Relaxed structures: SnO2

Hydrostatic pressure was applied to SnO2. The atoms and the lattice relaxed at each pressure.

SnO2 (P3221), at 4 GPa, relaxed in PBE:
{"group": "P3_221", "cell": {"a": 5.035, "c": 6.143}, "sites": [["O", "6c", 0.0081, 0.6542, 0.5913], ["Sn", "3a", 0, 0.4136, "1/3"]]}

SnO2 (P3221), at 8 GPa, relaxed in PBE:
{"group": "P3_221", "cell": {"a": 4.886, "c": 5.804}, "sites": [["O", "6c", 0.0281, 0.671, 0.0746], ["Sn", "3a", 0, 0.3906, "1/3"]]}

SnO2 (P3221), at 16 GPa, relaxed in PBE:
{"group": "P3_221", "cell": {"a": 4.801, "c": 5.183}, "sites": [["O", "6c", 0.0699, 0.7022, 0.0767], ["Sn", "3a", 0, 0.3584, "1/3"]]}
